Relaxed structures: Zr3NiGe2Si2

Hydrostatic pressure was applied to Zr3NiGe2Si2. The atoms and the lattice relaxed at each pressure.

Zr3NiGe2Si2 (Pmm2), unstable to distortion according to a learned potential, relaxed in BEEF-vdW (VASP):
{"group": "Pmm2", "cell": {"a": 3.852, "b": 7.097, "c": 5.097}, "sites": [["Ge", "2g", 0, 0.2406, 0.6155], ["Ni", "1a", 0, 0, 0.9952], ["Si", "2h", 0.5, 0.21, 0.9933], ["Zr", "1b", 0, 0.5, 0.1159], ["Zr", "1c", 0.5, 0, 0.4535], ["Zr", "1d", 0.5, 0.5, 0.6238]]}

Zr3NiGe2Si2 (Pmm2), at 5 GPa, relaxed in r2SCAN (VASP):
{"group": "Pmm2", "cell": {"a": 3.779, "b": 6.988, "c": 5.016}, "sites": [["Ge", "2g", 0, 0.2402, 0.6217], ["Ni", "1a", 0, 0, 0.9905], ["Si", "2h", 0.5, 0.206, 0.9888], ["Zr", "1b", 0, 0.5, 0.1192], ["Zr", "1c", 0.5, 0, 0.4522], ["Zr", "1d", 0.5, 0.5, 0.6232]]}

Zr3NiGe2Si2 (Pmm2), at 5 GPa, relaxed in PBEsol (GPAW):
{"group": "Pmm2", "cell": {"a": 3.779, "b": 6.925, "c": 4.945}, "sites": [["Ge", "2g", 0, 0.2407, 0.6165], ["Ni", "1a", 0, 0, 0.9948], ["Si", "2h", 0.5, 0.2097, 0.9935], ["Zr", "1b", 0, 0.5, 0.1179], ["Zr", "1c", 0.5, 0, 0.4546], ["Zr", "1d", 0.5, 0.5, 0.6188]]}

Zr3NiGe2Si2 (Pmm2), at 5 GPa, relaxed in BEEF-vdW (VASP):
{"group": "Pmm2", "cell": {"a": 3.817, "b": 7.02, "c": 4.998}, "sites": [["Ge", "2g", 0, 0.2406, 0.6157], ["Ni", "1a", 0, 0, 0.9965], ["Si", "2h", 0.5, 0.211, 0.9937], ["Zr", "1b", 0, 0.5, 0.1166], ["Zr", "1c", 0.5, 0, 0.4544], ["Zr", "1d", 0.5, 0.5, 0.6197]]}

Zr3NiGe2Si2 (Pmm2), at 10 GPa, relaxed in r2SCAN (VASP):
{"group": "Pmm2", "cell": {"a": 3.753, "b": 6.918, "c": 4.939}, "sites": [["Ge", "2g", 0, 0.2403, 0.6214], ["Ni", "1a", 0, 0, 0.9925], ["Si", "2h", 0.5, 0.2071, 0.9894], ["Zr", "1b", 0, 0.5, 0.1194], ["Zr", "1c", 0.5, 0, 0.4528], ["Zr", "1d", 0.5, 0.5, 0.6197]]}

Zr3NiGe2Si2 (Pmm2), at 10 GPa, relaxed in PBEsol (GPAW):
{"group": "Pmm2", "cell": {"a": 3.754, "b": 6.857, "c": 4.869}, "sites": [["Ge", "2g", 0, 0.2407, 0.6162], ["Ni", "1a", 0, 0, 0.9966], ["Si", "2h", 0.5, 0.2108, 0.9942], ["Zr", "1b", 0, 0.5, 0.1179], ["Zr", "1c", 0.5, 0, 0.4557], ["Zr", "1d", 0.5, 0.5, 0.6149]]}

Zr3NiGe2Si2 (Pmm2), at 10 GPa, relaxed in BEEF-vdW (VASP):
{"group": "Pmm2", "cell": {"a": 3.788, "b": 6.949, "c": 4.915}, "sites": [["Ge", "2g", 0, 0.2406, 0.6159], ["Ni", "1a", 0, 0, 0.9979], ["Si", "2h", 0.5, 0.2119, 0.9942], ["Zr", "1b", 0, 0.5, 0.1167], ["Zr", "1c", 0.5, 0, 0.4554], ["Zr", "1d", 0.5, 0.5, 0.6158]]}

Zr3NiGe2Si2 (Pmm2), at 15 GPa, relaxed in r2SCAN (VASP):
{"group": "Pmm2", "cell": {"a": 3.731, "b": 6.854, "c": 4.871}, "sites": [["Ge", "2g", 0, 0.2403, 0.6212], ["Ni", "1a", 0, 0, 0.9943], ["Si", "2h", 0.5, 0.208, 0.99], ["Zr", "1b", 0, 0.5, 0.1194], ["Zr", "1c", 0.5, 0, 0.4536], ["Zr", "1d", 0.5, 0.5, 0.6162]]}

Zr3NiGe2Si2 (Pmm2), at 15 GPa, relaxed in PBEsol (GPAW):
{"group": "Pmm2", "cell": {"a": 3.731, "b": 6.798, "c": 4.803}, "sites": [["Ge", "2g", 0, 0.2407, 0.6159], ["Ni", "1a", 0, 0, 0.9984], ["Si", "2h", 0.5, 0.2118, 0.9951], ["Zr", "1b", 0, 0.5, 0.1175], ["Zr", "1c", 0.5, 0, 0.4568], ["Zr", "1d", 0.5, 0.5, 0.6112]]}

Zr3NiGe2Si2 (Pmm2), at 15 GPa, relaxed in BEEF-vdW (VASP):
{"group": "Pmm2", "cell": {"a": 3.764, "b": 6.883, "c": 4.846}, "sites": [["Ge", "2g", 0, 0.2406, 0.616], ["Ni", "1a", 0, 0, 0.9996], ["Si", "2h", 0.5, 0.2127, 0.9948], ["Zr", "1b", 0, 0.5, 0.1164], ["Zr", "1c", 0.5, 0, 0.4565], ["Zr", "1d", 0.5, 0.5, 0.6119]]}

Zr3NiGe2Si2 (Pmm2), at 20 GPa, relaxed in r2SCAN (VASP):
{"group": "Pmm2", "cell": {"a": 3.711, "b": 6.793, "c": 4.812}, "sites": [["Ge", "2g", 0, 0.2403, 0.6211], ["Ni", "1a", 0, 0, 0.9962], ["Si", "2h", 0.5, 0.209, 0.9907], ["Zr", "1b", 0, 0.5, 0.1192], ["Zr", "1c", 0.5, 0, 0.4543], ["Zr", "1d", 0.5, 0.5, 0.6128]]}

Zr3NiGe2Si2 (Pmm2), at 20 GPa, relaxed in PBEsol (GPAW):
{"group": "Pmm2", "cell": {"a": 3.712, "b": 6.743, "c": 4.745}, "sites": [["Ge", "2g", 0, 0.2407, 0.6156], ["Ni", "1a", 0, 0, 0], ["Si", "2h", 0.5, 0.2126, 0.9959], ["Zr", "1b", 0, 0.5, 0.1171], ["Zr", "1c", 0.5, 0, 0.458], ["Zr", "1d", 0.5, 0.5, 0.6079]]}

Zr3NiGe2Si2 (Pmm2), at 20 GPa, relaxed in BEEF-vdW (VASP):
{"group": "Pmm2", "cell": {"a": 3.743, "b": 6.822, "c": 4.785}, "sites": [["Ge", "2g", 0, 0.2406, 0.6159], ["Ni", "1a", 0, 0, 0.0011], ["Si", "2h", 0.5, 0.2134, 0.9954], ["Zr", "1b", 0, 0.5, 0.1161], ["Zr", "1c", 0.5, 0, 0.4576], ["Zr", "1d", 0.5, 0.5, 0.6086]]}
